Relaxed structures: AgInTe2

In AgInTe2, one In atom in 10 was replaced by Fe, Sb or Bi. All runs used one cell of 40 atoms, in which the atoms and the lattice relaxed.

Fe substituting for In in AgInTe2 (I-42d), 1 in 10, spin-polarized, relaxed in HSE06:
{"group": "I-4", "cell": {"a": 14.56, "c": 12.758}, "sites": [["Ag", "2b", 0, 0, 0.5], ["Ag", "2d", 0, 0.5, 0.75], ["Ag", "8g", 0.0974, 0.3009, 0.0047], ["Ag", "8g", 0.0999, 0.7983, 0.249], ["Fe", "2c", 0, 0.5, 0.25], ["In", "2a", 0, 0, 0], ["In", "8g", 0.0987, 0.7993, 0.75], ["In", "8g", 0.0996, 0.3019, 0.4971], ["Te", "8g", 0.0482, 0.6412, 0.1339], ["Te", "8g", 0.0498, 0.1497, 0.374], ["Te", "8g", 0.0505, 0.649, 0.6234], ["Te", "8g", 0.0515, 0.1512, 0.8765], ["Te", "8g", 0.2487, 0.7491, 0.8757]]}

Fe substituting for In in AgInTe2 (I-42d), 1 in 10, spin-polarized, relaxed in PBEsol:
{"group": "I-4", "cell": {"a": 14.296, "c": 12.688}, "sites": [["Ag", "2b", 0, 0, 0.5], ["Ag", "2d", 0, 0.5, 0.75], ["Ag", "8g", 0.0962, 0.3013, 0.0066], ["Ag", "8g", 0.0995, 0.7976, 0.2471], ["Fe", "2c", 0, 0.5, 0.25], ["In", "2a", 0, 0, 0], ["In", "8g", 0.0983, 0.7993, 0.7493], ["In", "8g", 0.1011, 0.3038, 0.4958], ["Te", "8g", 0.0451, 0.6414, 0.1373], ["Te", "8g", 0.046, 0.1485, 0.3741], ["Te", "8g", 0.0521, 0.6454, 0.6224], ["Te", "8g", 0.0553, 0.1535, 0.8771], ["Te", "8g", 0.2476, 0.7492, 0.3748]]}

Fe substituting for In in AgInTe2 (I-42d), 1 in 10, spin-polarized, relaxed in r2SCAN:
{"group": "I-4", "cell": {"a": 14.519, "c": 12.764}, "sites": [["Ag", "2b", 0, 0, 0.5], ["Ag", "2d", 0, 0.5, 0.75], ["Ag", "8g", 0.0965, 0.301, 0.0057], ["Ag", "8g", 0.0998, 0.7979, 0.2481], ["Fe", "2c", 0, 0.5, 0.25], ["In", "2a", 0, 0, 0], ["In", "8g", 0.0986, 0.7992, 0.7497], ["In", "8g", 0.0999, 0.3023, 0.4968], ["Te", "8g", 0.0474, 0.6413, 0.135], ["Te", "8g", 0.0486, 0.1493, 0.3739], ["Te", "8g", 0.0511, 0.6478, 0.6229], ["Te", "8g", 0.0527, 0.152, 0.8767], ["Te", "8g", 0.2496, 0.2501, 0.6246]]}

Fe substituting for In in AgInTe2 (I-42d), 1 in 10, spin-polarized, relaxed in r2SCAN+rVV10:
{"group": "I-4", "cell": {"a": 14.424, "c": 12.685}, "sites": [["Ag", "2b", 0, 0, 0.5], ["Ag", "2d", 0, 0.5, 0.75], ["Ag", "8g", 0.0963, 0.3011, 0.0062], ["Ag", "8g", 0.0999, 0.7982, 0.2479], ["Fe", "2c", 0, 0.5, 0.25], ["In", "2a", 0, 0, 0], ["In", "8g", 0.0986, 0.7991, 0.7496], ["In", "8g", 0.1, 0.3023, 0.4967], ["Te", "8g", 0.0474, 0.6417, 0.1353], ["Te", "8g", 0.048, 0.149, 0.3738], ["Te", "8g", 0.0514, 0.6472, 0.6227], ["Te", "8g", 0.053, 0.1524, 0.8769], ["Te", "8g", 0.2496, 0.7502, 0.3754]]}

Sb substituting for In in AgInTe2 (I-42d), 1 in 10, relaxed in HSE06:
{"group": "I-4", "cell": {"a": 14.635, "c": 12.907}, "sites": [["Ag", "2b", 0, 0, 0.5], ["Ag", "2d", 0, 0.5, 0.75], ["Ag", "8g", 0.0982, 0.8008, 0.2493], ["Ag", "8g", 0.1022, 0.2991, 0.996], ["In", "2a", 0, 0, 0], ["In", "8g", 0.101, 0.8005, 0.7497], ["In", "8g", 0.1021, 0.2975, 0.504], ["Sb", "2c", 0, 0.5, 0.25], ["Te", "8g", 0.0489, 0.149, 0.8737], ["Te", "8g", 0.049, 0.6507, 0.6261], ["Te", "8g", 0.0504, 0.1504, 0.3762], ["Te", "8g", 0.0522, 0.6564, 0.1162], ["Te", "8g", 0.2474, 0.7481, 0.3723]]}

Sb substituting for In in AgInTe2 (I-42d), 1 in 10, relaxed in PBEsol:
{"group": "I-4", "cell": {"a": 14.408, "c": 12.842}, "sites": [["Ag", "2b", 0, 0, 0.5], ["Ag", "2d", 0, 0.5, 0.75], ["Ag", "8g", 0.0986, 0.8006, 0.2503], ["Ag", "8g", 0.1019, 0.2991, 0.9962], ["In", "2a", 0, 0, 0], ["In", "8g", 0.1007, 0.8002, 0.7499], ["In", "8g", 0.1016, 0.2977, 0.5033], ["Sb", "2c", 0, 0.5, 0.25], ["Te", "8g", 0.0472, 0.1485, 0.3759], ["Te", "8g", 0.0504, 0.6599, 0.1169], ["Te", "8g", 0.0508, 0.6471, 0.6258], ["Te", "8g", 0.0527, 0.1505, 0.8736], ["Te", "8g", 0.2446, 0.7466, 0.3732]]}

Sb substituting for In in AgInTe2 (I-42d), 1 in 10, relaxed in r2SCAN:
{"group": "I-4", "cell": {"a": 14.604, "c": 12.92}, "sites": [["Ag", "2b", 0, 0, 0.5], ["Ag", "2d", 0, 0.5, 0.75], ["Ag", "8g", 0.098, 0.8006, 0.2495], ["Ag", "8g", 0.1023, 0.2989, 0.9956], ["In", "2a", 0, 0, 0], ["In", "8g", 0.101, 0.8004, 0.7497], ["In", "8g", 0.1021, 0.2976, 0.5039], ["Sb", "2c", 0, 0.5, 0.25], ["Te", "8g", 0.0493, 0.1499, 0.3762], ["Te", "8g", 0.0496, 0.6495, 0.626], ["Te", "8g", 0.0501, 0.1494, 0.8735], ["Te", "8g", 0.0514, 0.6579, 0.1159], ["Te", "8g", 0.2462, 0.7475, 0.3724]]}

Sb substituting for In in AgInTe2 (I-42d), 1 in 10, relaxed in r2SCAN+rVV10:
{"group": "I-4", "cell": {"a": 14.503, "c": 12.844}, "sites": [["Ag", "2b", 0, 0, 0.5], ["Ag", "2d", 0, 0.5, 0.75], ["Ag", "8g", 0.0975, 0.8002, 0.2494], ["Ag", "8g", 0.1028, 0.2987, 0.995], ["In", "2a", 0, 0, 0], ["In", "8g", 0.101, 0.8004, 0.7498], ["In", "8g", 0.1023, 0.2975, 0.5041], ["Sb", "2c", 0, 0.5, 0.25], ["Te", "8g", 0.049, 0.1496, 0.3764], ["Te", "8g", 0.0497, 0.6491, 0.6262], ["Te", "8g", 0.0508, 0.1494, 0.8732], ["Te", "8g", 0.0509, 0.6583, 0.1153], ["Te", "8g", 0.2455, 0.7471, 0.3721]]}

Bi substituting for In in AgInTe2 (I-42d), 1 in 10, relaxed in HSE06:
{"group": "I-4", "cell": {"a": 14.646, "c": 12.92}, "sites": [["Ag", "2b", 0, 0, 0.5], ["Ag", "2d", 0, 0.5, 0.75], ["Ag", "8g", 0.098, 0.8014, 0.2495], ["Ag", "8g", 0.1028, 0.2988, 0.9949], ["Bi", "2c", 0, 0.5, 0.25], ["In", "2a", 0, 0, 0], ["In", "8g", 0.1014, 0.8006, 0.7496], ["In", "8g", 0.1024, 0.2972, 0.5046], ["Te", "8g", 0.0484, 0.1487, 0.8733], ["Te", "8g", 0.0489, 0.6509, 0.6263], ["Te", "8g", 0.0505, 0.1505, 0.3765], ["Te", "8g", 0.0528, 0.6588, 0.1139], ["Te", "8g", 0.2469, 0.7478, 0.372]]}

Bi substituting for In in AgInTe2 (I-42d), 1 in 10, relaxed in PBEsol:
{"group": "I-4", "cell": {"a": 14.418, "c": 12.855}, "sites": [["Ag", "2b", 0, 0, 0.5], ["Ag", "2d", 0, 0.5, 0.75], ["Ag", "8g", 0.0981, 0.8011, 0.2505], ["Ag", "8g", 0.1027, 0.2986, 0.9948], ["Bi", "2c", 0, 0.5, 0.25], ["In", "2a", 0, 0, 0], ["In", "8g", 0.1012, 0.8003, 0.7498], ["In", "8g", 0.1021, 0.2974, 0.5041], ["Te", "8g", 0.0474, 0.1487, 0.3764], ["Te", "8g", 0.0506, 0.6473, 0.6261], ["Te", "8g", 0.0509, 0.6624, 0.1144], ["Te", "8g", 0.0522, 0.1501, 0.873], ["Te", "8g", 0.244, 0.7463, 0.3728]]}

Bi substituting for In in AgInTe2 (I-42d), 1 in 10, relaxed in r2SCAN:
{"group": "I-4", "cell": {"a": 14.616, "c": 12.93}, "sites": [["Ag", "2b", 0, 0, 0.5], ["Ag", "2d", 0, 0.5, 0.75], ["Ag", "8g", 0.0977, 0.8012, 0.2498], ["Ag", "8g", 0.103, 0.2985, 0.9944], ["Bi", "2c", 0, 0.5, 0.25], ["In", "2a", 0, 0, 0], ["In", "8g", 0.1014, 0.8005, 0.7496], ["In", "8g", 0.1025, 0.2974, 0.5046], ["Te", "8g", 0.0494, 0.6497, 0.6263], ["Te", "8g", 0.0495, 0.15, 0.3767], ["Te", "8g", 0.0497, 0.1491, 0.873], ["Te", "8g", 0.0519, 0.6603, 0.1138], ["Te", "8g", 0.2457, 0.7472, 0.3721]]}

Bi substituting for In in AgInTe2 (I-42d), 1 in 10, relaxed in r2SCAN+rVV10:
{"group": "I-4", "cell": {"a": 14.513, "c": 12.855}, "sites": [["Ag", "2b", 0, 0, 0.5], ["Ag", "2d", 0, 0.5, 0.75], ["Ag", "8g", 0.0971, 0.8007, 0.2498], ["Ag", "8g", 0.1036, 0.2983, 0.9937], ["Bi", "2c", 0, 0.5, 0.25], ["In", "2a", 0, 0, 0], ["In", "8g", 0.1014, 0.8005, 0.7497], ["In", "8g", 0.1027, 0.2973, 0.5048], ["Te", "8g", 0.0492, 0.1498, 0.3768], ["Te", "8g", 0.0495, 0.6493, 0.6264], ["Te", "8g", 0.0503, 0.149, 0.8727], ["Te", "8g", 0.0514, 0.6607, 0.1129], ["Te", "8g", 0.245, 0.7468, 0.3718]]}
